Relaxed structures: SnSi13

One point defect at a time was put into SnSi13: Si vacancy (site 4 of 7); Sn interstitial. The perfect cell has 28 atoms. Its lattice was held, and the atoms relaxed.

SnSi13 (Imm2), relaxed in r2SCAN:
{"group": "Imm2", "cell": {"a": 3.902, "b": 27.338, "c": 5.521}, "sites": [["Si", "2b", 0, 0.5, 0.7089], ["Si", "4d", 0, 0.0782, 0.7585], ["Si", "4d", 0, 0.1464, 0.5008], ["Si", "4d", 0, 0.2159, 0.7548], ["Si", "4d", 0, 0.2858, 0.502], ["Si", "4d", 0, 0.3558, 0.7561], ["Si", "4d", 0, 0.4251, 0.4987], ["Sn", "2a", 0, 0, 0.4994]]}

SnSi13 (Imm2), relaxed in PBEsol:
{"group": "Imm2", "cell": {"a": 3.894, "b": 27.276, "c": 5.507}, "sites": [["Si", "2a", 0, 0, 0.7084], ["Si", "4d", 0, 0.075, 0.4987], ["Si", "4d", 0, 0.1442, 0.7563], ["Si", "4d", 0, 0.214, 0.5018], ["Si", "4d", 0, 0.2839, 0.7551], ["Si", "4d", 0, 0.3534, 0.5005], ["Si", "4d", 0, 0.4216, 0.7585], ["Sn", "2b", 0, 0.5, 0.5]]}

A neutral Si vacancy (site 4 of 7) in SnSi13 (Imm2), 28-atom cell, relaxed in r2SCAN:
27
Lattice="-3.9017 0 -5.5209 -3.9017 0 5.5209 1.9508 13.6692 2.7605" pbc="T T T"
Si -3.568 0.028 -4.094
Si -3.874 1.84 -2.658
Si -3.914 5.768 -2.675
Si -1.928 9.73 -1.413
Si -1.954 2.069 -1.348
Si -1.948 5.847 -1.324
Sn -5.857 1.054 -0.918
Si -1.881 11.684 -0.066
Si -1.936 7.803 0.018
Si -1.95 3.931 0.09
Si -5.86 3.709 0.173
Si -3.895 11.852 1.226
Si -4.22 0.018 1.437
Si -0.009 7.695 1.423
Si -3.894 7.809 1.391
Si -0.001 11.514 1.357
Si -3.871 3.847 1.496
Si -0.04 3.807 1.506
Si -3.898 9.843 2.695
Si -3.892 5.838 2.828
Si -0.001 9.634 2.783
Si -3.937 1.86 2.857
Sn 0.003 13.624 2.869
Si -1.973 9.679 4.119
Si -1.957 5.696 4.239
Si -2.013 11.657 5.465
Si -1.965 7.717 5.556

A neutral Si vacancy (site 4 of 7) in SnSi13 (Imm2), 28-atom cell, relaxed in PBEsol:
27
Lattice="-3.8937 0 -5.5068 -3.8937 0 5.5068 1.9469 13.6378 2.7534" pbc="T T T"
Si -3.817 1.804 -2.691
Si -3.898 5.743 -2.669
Si -1.922 9.719 -1.385
Si -1.453 13.624 -1.362
Si -1.948 2.052 -1.313
Si -1.944 5.839 -1.312
Sn -5.847 1.104 -1.064
Si -1.93 7.792 0.032
Si -1.873 11.673 -0.034
Si -5.849 3.683 0.134
Si -1.945 3.926 0.099
Si -3.89 11.87 1.247
Si -0.006 7.673 1.431
Si -3.891 7.81 1.395
Si 0 11.497 1.395
Si -3.879 3.835 1.479
Si -0.024 3.785 1.49
Si -3.893 9.85 2.703
Si -3.975 1.832 2.808
Si -3.893 5.83 2.816
Si 0 9.606 2.8
Sn 0.007 13.589 2.947
Si -1.971 9.662 4.128
Si -1.954 5.677 4.215
Si -2.422 13.617 4.154
Si -1.964 7.695 5.543
Si -2.014 11.641 5.477

A neutral Sn interstitial in SnSi13 (Imm2), 28-atom cell, relaxed in r2SCAN:
29
Lattice="-3.9017 0 -5.5209 -3.9017 0 5.5209 1.9508 13.6692 2.7605" pbc="T T T"
Si -3.008 0.004 -3.485
Si -3.924 2.115 -2.885
Si -3.896 5.781 -2.855
Si -5.886 2.199 -1.575
Si -1.975 6.028 -1.491
Si -1.884 9.712 -1.504
Si -2.131 2.427 -1.431
Sn -5.707 0.008 -0.274
Si -5.861 4.027 -0.116
Si -1.921 7.865 -0.065
Si -1.838 11.55 -0.055
Si -2 4.23 -0.03
Sn -3.126 0.888 0.465
Si -0.016 3.95 1.202
Si -3.893 7.8 1.243
Si 0.085 11.086 1.227
Si -3.852 11.483 1.178
Si -3.969 4.092 1.292
Si 0.022 7.624 1.254
Si -3.863 9.668 2.641
Si -3.972 2.211 2.741
Si -3.932 5.955 2.697
Si 0.062 9.395 2.744
Sn 0.941 12.877 2.843
Si -1.95 5.902 4.001
Si -1.921 9.631 3.967
Si -1.943 7.777 5.418
Si -1.917 11.464 5.408
Si -2.809 13.619 5.811

A neutral Sn interstitial in SnSi13 (Imm2), 28-atom cell, relaxed in PBEsol:
29
Lattice="-3.8937 0 -5.5068 -3.8937 0 5.5068 1.9469 13.6378 2.7534" pbc="T T T"
Si -2.997 0.016 -3.436
Si -3.94 2.108 -2.878
Si -3.889 5.755 -2.85
Si -5.881 2.192 -1.554
Si -1.975 6.018 -1.493
Si -1.883 9.702 -1.503
Si -2.129 2.397 -1.433
Sn -5.682 0.005 -0.243
Si -5.849 4.028 -0.115
Si -1.921 7.854 -0.066
Si -1.994 4.214 -0.036
Si -1.853 11.532 -0.047
Sn -3.082 0.869 0.502
Si -0.017 3.934 1.192
Si 0.022 7.593 1.237
Si -3.891 7.784 1.231
Si 0.093 11.041 1.177
Si -3.872 11.467 1.172
Si -3.958 4.085 1.28
Si -3.865 9.65 2.627
Si -3.969 2.224 2.736
Si -3.926 5.944 2.687
Si 0.068 9.364 2.727
Sn 0.974 12.77 2.877
Si -1.917 9.619 3.935
Si -1.948 5.897 3.983
Si -1.908 11.479 5.339
Si -1.941 7.773 5.393
Si -2.801 13.615 5.847
